Relaxed structures: CrAu5

In CrAu5, a fraction x of the Cr atoms was replaced by Mo. Every composition used one cell of 12 atoms with 2 of these sites, and the atoms and the lattice relaxed.

CrAu5 (C2/m), spin-polarized, not the ground state, relaxed in HISS:
{"group": "C2/m", "cell": {"a": 5.054, "b": 8.724, "c": 5.035, "beta": 109.97}, "sites": [["Au", "2d", 0, 0.5, 0.5], ["Au", "4g", 0, 0.3334, 0], ["Au", "4h", 0, 0.1653, 0.5], ["Cr", "2a", 0, 0, 0]]}

CrAu5 (C2/m), spin-polarized, not the ground state, relaxed in HSE06:
{"group": "C2/m", "cell": {"a": 5.048, "b": 8.727, "c": 5.031, "beta": 109.79}, "sites": [["Au", "2d", 0, 0.5, 0.5], ["Au", "4g", 0, 0.3331, 0], ["Au", "4h", 0, 0.1645, 0.5], ["Cr", "2a", 0, 0, 0]]}

CrMoAu10 (C2/m), spin-polarized, relaxed in PBEsol (doubtful):
{"group": "C2/m", "cell": {"a": 9.752, "b": 8.58, "c": 4.914, "beta": 103.31}, "sites": [["Au", "4g", 0, 0.3312, 0], ["Au", "4h", 0, 0.1666, 0.5], ["Au", "4i", 0.2498, 0, 0.7595], ["Au", "8j", 0.249, 0.1627, 0.2539], ["Cr", "2d", 0, 0.5, 0.5], ["Mo", "2a", 0, 0, 0]]}

CrMoAu10 (C2/m), spin-polarized, relaxed in HISS (doubtful):
{"group": "C2/m", "cell": {"a": 9.64, "b": 8.807, "c": 5.051, "beta": 100.28}, "sites": [["Au", "4g", 0, 0.3345, 0], ["Au", "4h", 0, 0.1682, 0.5], ["Au", "4i", 0.2486, 0.5, 0.2496], ["Au", "8j", 0.2497, 0.3346, 0.7494], ["Cr", "2d", 0, 0.5, 0.5], ["Mo", "2a", 0, 0, 0]]}

CrMoAu10 (C2/m), spin-polarized, relaxed in HSE06:
{"group": "C2/m", "cell": {"a": 9.657, "b": 8.793, "c": 5.044, "beta": 100.8}, "sites": [["Au", "4g", 0, 0.3339, 0], ["Au", "4h", 0, 0.1678, 0.5], ["Au", "4i", 0.2489, 0.5, 0.2474], ["Au", "8j", 0.25, 0.1644, 0.2513], ["Cr", "2d", 0, 0.5, 0.5], ["Mo", "2a", 0, 0, 0]]}

MoAu5 (C2/m), spin-polarized, relaxed in r2SCAN:
{"group": "C2/m", "cell": {"a": 4.943, "b": 8.574, "c": 4.983, "beta": 100.61}, "sites": [["Au", "2d", 0, 0.5, 0.5], ["Au", "4g", 0, 0.3318, 0], ["Au", "4h", 0, 0.1624, 0.5], ["Mo", "2a", 0, 0, 0]]}

MoAu5 (C2/m), spin-polarized, relaxed in PBEsol:
{"group": "C2/m", "cell": {"a": 4.891, "b": 8.533, "c": 4.928, "beta": 102.72}, "sites": [["Au", "2d", 0, 0.5, 0.5], ["Au", "4g", 0, 0.3317, 0], ["Au", "4h", 0, 0.1623, 0.5], ["Mo", "2a", 0, 0, 0]]}
